Relaxed structures: SrMn2As2

In SrMn2As2, the spins of the Mn atoms were started parallel, alternating in sign from one plane of Mn to the next, or absent. Indices refer to the conventional cell of the ordered crystal (P-3m1). The atoms, the lattice and the sizes of the moments relaxed in each state.

SrMn2As2 (P-3m1), spins ferromagnetic, relaxed in PBEsol (VASP):
{"group": "P-3m1", "cell": {"a": 3.948, "c": 7.262}, "sites": [["As", "2d", "1/3", "2/3", 0.2843], ["Mn", "2d", "1/3", "2/3", 0.6094], ["Sr", "1a", 0, 0, 0]]}

SrMn2As2 (started in P-3m1), spins alternating (11-20) planes, relaxed in PBEsol (VASP):
{"group": "C2/m", "cell": {"a": 7.092, "b": 4.172, "c": 7.234, "beta": 90.98}, "sites": [["As", "4i", 0.1616, 0.5, 0.7234], ["Mn", "4i", 0.1797, 0.5, 0.3843], ["Sr", "2a", 0, 0, 0]]}

SrMn2As2 (P-3m1), no spin, relaxed in PBEsol (VASP):
{"group": "P-3m1", "cell": {"a": 3.816, "c": 7.404}, "sites": [["As", "2d", "1/3", "2/3", 0.2816], ["Mn", "2d", "1/3", "2/3", 0.5855], ["Sr", "1a", 0, 0, 0]]}
